Computed properties of W3Ni2 (C2/m)

W3Ni2 was derived from Fe3Ni2 (C2/m; itself made from Fe by substitution) by replacing Fe by Mo, then replacing Mo by W.

PBEsol: plane-wave DFT (our DFT code), gave the structure
HSE06: hybrid DFT (our DFT code), relaxed for itself
SevenNet-l3i5: machine-learned potential, relaxed for itself
r2SCAN: meta-GGA DFT (our DFT code), relaxed for itself

Computing times, on virtual CPUs of a shared AMD EPYC server
Method | k-points | One run
PBEsol (our DFT code) | 9×9×14 | 73 s on 1 CPU
TM (VASP) | 9×9×14 | not given
r2SCAN (our DFT code) | 9×9×14 | 47 s on 1 CPU
HISS (our DFT code) | 7×7×11 | 53 s on 4 CPUs
HSE06 (our DFT code) | 7×7×11 | 49 s on 4 CPUs
SevenNet-l3i5 | n/a | under 1 s on 1 CPU
One run is the wall time to compute the 5-atom cell from scratch, at fixed geometry with those k-points, plus any analysis of its bands, orbitals and charges, which differs between methods.

The properties listed below are for a state with no moment on Ni. HSE06 tends to make a metal's bands too wide and its moments too large, so a GGA is often nearer to measurement. The density of states is a broadened average over interpolated bands, and can be 20% or more from the value at the Fermi level itself.

Property | PBEsol | HSE06 | SevenNet-l3i5 | r2SCAN
Formation energy (eV/atom) | 0.016 | 0.146 | 0.024 | 0.068
Volume per atom (Å³) | 13.53 | 13.59 | 14.04 | 13.68
Bulk modulus (GPa) | 291 | 289 | 229 | 286
Density of states at E_F (states/eV per atom) | 0.51 | 0.36 | n/a | 0.49
Shear modulus (GPa) | 112 | 116 | 51 | 113
Debye temperature from elasticity (K) | 366 | 373 | 251 | 369
Highest phonon at Γ (cm⁻¹) | 272 | 268 | 245 | 267

It has no band gap in PBEsol, and the states at the Fermi level are mainly W d and Ni d. It has none in HISS or HSE06 either.

At 0 K, PBEsol finds no imaginary vibration at the zone centre.

The crystal is monoclinic (C2/m). Its primitive cell in POSCAR format:
W3Ni2
1.0
6.2126 -2.1363 -0.25
6.2126 2.1363 -0.25
-0.4697 0 2.567
W Ni
3 2
Direct
0.6152 0.6152 0.9152
0 0 0.5
0.3848 0.3848 0.0848
0.8009 0.8009 0.6002
0.1991 0.1991 0.3998